Computed properties of Cs2HgGeS4 (C2)

This crystal was modelled from Cs2HgSnS4 (C2) by replacing Sn by Ge.

r2SCAN: meta-GGA DFT (our DFT code), gave the structure
HSE06: hybrid DFT (our DFT code), at the r2SCAN geometry
PBEsol: plane-wave DFT (our DFT code), relaxed for itself
PET-OMat-S: machine-learned potential, relaxed for itself

Computing times, on virtual CPUs of a shared AMD EPYC server
Method | k-points | One run
r2SCAN (our DFT code) | 4×4×5 | 90 s on 1 CPU
PBEsol (our DFT code) | 4×4×5 | 41 s on 1 CPU
LAK (VASP) | 4×4×5 | not given
HSE06 (our DFT code) | 3×3×3 | 72 s on 1 CPU
TPSSh (VASP) | 3×3×3 | not given
PET-OMat-S | n/a | under 1 s on 1 CPU
One run is the wall time to compute the 8-atom cell from scratch, at fixed geometry with those k-points, plus any analysis of its bands, orbitals and charges, which differs between methods.

Spin-orbit coupling is left out of the properties listed below, though the crystal holds Hg. The formation energy's elemental references include the S8 molecule.

The crystal is monoclinic (C2). Its primitive cell in extended XYZ format, in Å:
8
Lattice="5.262 -4.3588 0.0937 5.262 4.3588 0.0937 -4.8815 0 5.3828" pbc="T T T"
S 4.607 -0.348 2.365
S 1.035 -0.348 3.205
S -1.944 1.587 4.543
S 7.587 1.587 1.027
Ge 2.821 -1.73 2.785
Cs 5.262 4.333 0.094
Cs 2.821 2.742 2.785
Hg 5.262 -0.225 0.094

Ge has 4 S at 2.18 to 2.30 Å.

Property | r2SCAN | HSE06 | PBEsol | PET-OMat-S
Band gap (eV) | 2.49 | 3.12 | 1.96 | n/a
Formation energy (eV/atom) | −0.911 | n/a | −0.784 | −0.748
Volume per atom (Å³) | 31.36 | n/a | 29.93 | 32.60
Mean static permittivity | 9.5 | n/a | 12.1 | n/a
Bulk modulus (GPa) | n/a | n/a | 25 | 19
Harmonic-mean electron mass (m_e) | 0.504 | n/a | 0.437 | n/a

In r2SCAN the valence edge is mainly S p.

At 0 K, r2SCAN finds no imaginary vibration at the zone centre, though PET-OMat-S finds a vibration that is very soft or unstable.